Ag6InBi (Cmmm)

This crystal was built from Au6InBi (P4/mmm) by replacing Au by Ag.

r2SCAN: meta-GGA DFT (our DFT code), gave the structure
HSE06: hybrid DFT (our DFT code), relaxed for itself
PBEsol: plane-wave DFT (VASP), relaxed for itself
PBEsol+SOC: plane-wave DFT (our DFT code), relaxed for itself

Computing times, on virtual CPUs of a shared AMD EPYC server
Method | k-points | One run
r2SCAN (our DFT code) | 8×8×4 | 68 s on 1 CPU
r2SCAN (VASP) | 8×8×4 | not given
PBEsol (VASP) | 8×8×4 | not given
PBEsol+SOC (our DFT code) | 8×8×4 | 56 s on 2 CPUs
r2SCAN+SOC (our DFT code) | 8×8×4 | 82 s on 2 CPUs
HSE06 (our DFT code) | 7×7×3 | 48 s on 4 CPUs
One run is the wall time to compute the 8-atom cell from scratch, at fixed geometry with those k-points, plus any analysis of its bands, orbitals and charges, which differs between methods.

To within 0.02 Å, the relaxed crystal has the higher symmetry P4/mmm. In a test of crystals so near a higher symmetry, about one in twenty had stopped over 1 meV per atom short of its minimum. HSE06 tends to make a metal's bands too wide and its moments too large, so a GGA is often nearer to measurement. The density of states is a broadened average over interpolated bands, and can be 20% or more from the value at the Fermi level itself.

Method | Formation energy (eV/atom) | Volume per atom (Å³) | Density of states at E_F (states/eV per atom) | Highest phonon at Γ (cm⁻¹)
r2SCAN | 0.028 | 19.41 | 0.28 | n/a
HSE06 | −0.007 | 19.73 | 0.28 | 132
PBEsol | 0.003 | 18.69 | 0.29 | n/a
PBEsol+SOC | 0.018 | 18.71 | 0.29 | n/a

It has no band gap in r2SCAN. It has none in HSE06 either. GAM in the program VASP disagrees on the volume per atom, giving 21.20 Å³.

At 0 K, HSE06 finds no imaginary vibration at the zone centre. In r2SCAN it is unstable against its elements.

The crystal is orthorhombic (Cmmm). Its primitive cell in JSON:
{"lattice_angstrom": [[-0.0004, -4.2426, 0.0], [4.2426, 0.0004, 0.0], [0.0, 0.0, 8.6252]], "species": ["In", "Ag", "Ag", "Ag", "Ag", "Ag", "Ag", "Bi"], "fractional": [[0.5, 0.5, 0.0], [0.0, 0.0, 0.0], [0.0, 0.0, 0.5], [0.5, 0.0, 0.2378], [0.5, 0.0, 0.7622], [0.0, 0.5, 0.2378], [0.0, 0.5, 0.7622], [0.5, 0.5, 0.5]]}